Crystal record: Mn3FeAl6 (Amm2)

This crystal was derived from Fe2Al3 (I4/mmm) by replacing 75% of the Fe by Mn in an ordered pattern.

PBEsol: plane-wave DFT (our DFT code), gave the structure
PET-OMat-S: machine-learned potential, relaxed for itself
r2SCAN: meta-GGA DFT (our DFT code), relaxed for itself

Computing times, on virtual CPUs of a shared AMD EPYC server
Method | k-points | One run
PBEsol (our DFT code) | 8×8×8 | 2.7 min on 1 CPU
r2SCAN (our DFT code) | 8×8×8 | 2.5 min on 1 CPU
PET-OMat-S | n/a | under 1 s on 1 CPU
PBEsol+DMFT (w2dynamics) | 8×8×8 | not given
One run is the wall time to compute the 10-atom cell from scratch, at fixed geometry with those k-points, plus any analysis of its bands, orbitals and charges, which differs between methods. DMFT's k-points and times are for primitive cells, which can have fewer atoms, and one run covers its bands and all the iterations of its loop.

The formation energy's elemental references include antiferromagnetic fcc Mn. Bulk Mn3FeAl6 was computed with parallel spins. At its relaxed geometry under PBEsol, the lower of two antiparallel starts ends within 15 meV per magnetic atom, so the true order is left open.

The crystal is orthorhombic (Amm2). Its primitive cell in fractional coordinates:
a, b, c = 4.198, 4.199, 7.443 Å; α, β, γ = 106.38°, 90°, 90°
Al 0 0.0021 0.0043
Al 0.5 0.5021 0.0042
Al 0 0.1883 0.3766
Al 0.5 0.6881 0.3762
Al 0.5 0.3089 0.6177
Al 0 0.8084 0.6169
Mn 0 0.4007 0.8014
Mn 0.5 0.902 0.804
Mn 0.5 0.0961 0.1922
Fe 0 0.6033 0.2066

Property | PBEsol | PET-OMat-S | r2SCAN
Formation energy (eV/atom) | −0.242 | −0.250 | n/a
Spin moment per atom (μB) | 0.44 | n/a | 1.06
Volume per atom (Å³) | 12.59 | 13.02 | n/a
Bulk modulus (GPa) | 152 | 117 | n/a

It has no band gap in PBEsol, and the states at the Fermi level are mainly Mn d. Local-orbital LDA in the program CP2K has no result, as it didn't converge within the allowed steps. Dynamical mean-field theory (PBEsol+DMFT in w2dynamics; U = 6.6 eV and J = 0.82 eV on Fe d; U = 6 eV and J = 0.76 eV on Mn d) describes the paramagnet at 600 K. Such results depend on U and J. The paramagnet is a metal whose quasiparticles are damped, so its mass enhancement is rough. It has a mass enhancement of 2.7 and unscreened d moments of up to 1.6 μB.

At 0 K, PBEsol finds no imaginary vibration at the zone centre, though PET-OMat-S finds it unstable, with imaginary vibration in a supercell of 40 atoms (down to 61i cm⁻¹). Its PBEsol energy of mixing from Fe2Al3 and Mn2Al3 in the I4/mmm structure is +7 meV/atom.